Relaxed structures: Bi4Te3S3

Shear strain was applied to Bi4Te3S3 between [010] and [100]. The strain is the decrease of the right angle between them, in hundredths of a radian. Indices refer to the conventional cell of the ordered crystal (Pmn21). Only the atoms relaxed in the strained cells.

Bi4Te3S3 (Pmn21), +0.75% shear strain between [010] and [100], relaxed in r2SCAN+D3(BJ):
{"group": "P2_1", "cell": {"a": 4.167, "b": 11.569, "c": 13.016, "beta": 90.43}, "sites": [["Bi", "2a", 0.2423, 0.9664, 0.1235], ["Bi", "2a", 0.248, 0.5409, 0.593], ["Bi", "2a", 0.2485, 0.3308, 0.2706], ["Bi", "2a", 0.2523, 0.1654, 0.7795], ["S", "2a", 0.2493, 0.946, 0.6479], ["S", "2a", 0.2525, 0.625, 0.7776], ["S", "2a", 0.2573, 0.322, 0.9326], ["Te", "2a", 0.2444, 0.5417, 0.1013], ["Te", "2a", 0.2488, 0.8512, 0.321], ["Te", "2a", 0.2529, 0.2105, 0.4761]]}

Bi4Te3S3 (Pmn21), +0.75% shear strain between [010] and [100], relaxed in rVV10:
{"group": "P2_1", "cell": {"a": 4.243, "b": 11.67, "c": 13.145, "beta": 90.43}, "sites": [["Bi", "2a", 0.2451, 0.9661, 0.1219], ["Bi", "2a", 0.247, 0.5421, 0.5926], ["Bi", "2a", 0.2498, 0.3302, 0.27], ["Bi", "2a", 0.2514, 0.1633, 0.7778], ["S", "2a", 0.2477, 0.9474, 0.646], ["S", "2a", 0.2514, 0.6286, 0.7793], ["S", "2a", 0.2559, 0.3211, 0.9348], ["Te", "2a", 0.2448, 0.5397, 0.1], ["Te", "2a", 0.2495, 0.85, 0.3225], ["Te", "2a", 0.2537, 0.2114, 0.4797]]}

Bi4Te3S3 (Pmn21), +1.5% shear strain between [010] and [100], relaxed in r2SCAN+D3(BJ):
{"group": "P2_1", "cell": {"a": 4.167, "b": 11.569, "c": 13.016, "beta": 90.86}, "sites": [["Bi", "2a", 0.2345, 0.9665, 0.1236], ["Bi", "2a", 0.2459, 0.5408, 0.5929], ["Bi", "2a", 0.2467, 0.3308, 0.2706], ["Bi", "2a", 0.2546, 0.1655, 0.7795], ["S", "2a", 0.2486, 0.9461, 0.6479], ["S", "2a", 0.2549, 0.625, 0.7776], ["S", "2a", 0.2647, 0.3221, 0.9326], ["Te", "2a", 0.2387, 0.5417, 0.1013], ["Te", "2a", 0.2476, 0.8511, 0.3211], ["Te", "2a", 0.2559, 0.2104, 0.4762]]}

Bi4Te3S3 (Pmn21), +1.5% shear strain between [010] and [100], relaxed in rVV10:
{"group": "P2_1", "cell": {"a": 4.243, "b": 11.67, "c": 13.146, "beta": 90.86}, "sites": [["Bi", "2a", 0.2387, 0.9661, 0.122], ["Bi", "2a", 0.2445, 0.542, 0.5925], ["Bi", "2a", 0.2494, 0.3302, 0.2701], ["Bi", "2a", 0.253, 0.1633, 0.7777], ["S", "2a", 0.2461, 0.9475, 0.646], ["S", "2a", 0.2538, 0.6287, 0.7792], ["S", "2a", 0.2628, 0.3212, 0.9348], ["Te", "2a", 0.2399, 0.5397, 0.1001], ["Te", "2a", 0.2486, 0.8499, 0.3226], ["Te", "2a", 0.257, 0.2114, 0.4797]]}

Bi4Te3S3 (Pmn21), +2.25% shear strain between [010] and [100], relaxed in r2SCAN+D3(BJ):
{"group": "P2_1", "cell": {"a": 4.167, "b": 11.569, "c": 13.017, "beta": 91.29}, "sites": [["Bi", "2a", 0.2235, 0.9665, 0.1241], ["Bi", "2a", 0.2386, 0.3308, 0.2707], ["Bi", "2a", 0.2502, 0.5407, 0.5927], ["Bi", "2a", 0.2622, 0.1656, 0.7794], ["S", "2a", 0.2547, 0.9461, 0.6478], ["S", "2a", 0.2632, 0.625, 0.7773], ["S", "2a", 0.2766, 0.3223, 0.9325], ["Te", "2a", 0.2276, 0.5416, 0.1016], ["Te", "2a", 0.2411, 0.851, 0.3215], ["Te", "2a", 0.2534, 0.2104, 0.4762]]}

Bi4Te3S3 (Pmn21), +2.25% shear strain between [010] and [100], relaxed in rVV10:
{"group": "P2_1", "cell": {"a": 4.243, "b": 11.67, "c": 13.146, "beta": 91.29}, "sites": [["Bi", "2a", 0.2254, 0.9662, 0.1227], ["Bi", "2a", 0.2345, 0.3301, 0.2702], ["Bi", "2a", 0.2555, 0.5418, 0.5923], ["Bi", "2a", 0.2661, 0.1636, 0.7778], ["S", "2a", 0.2603, 0.9475, 0.6459], ["S", "2a", 0.2692, 0.6286, 0.779], ["S", "2a", 0.2798, 0.3216, 0.9347], ["Te", "2a", 0.2228, 0.5396, 0.1003], ["Te", "2a", 0.2366, 0.8496, 0.3233], ["Te", "2a", 0.2487, 0.2112, 0.4797]]}
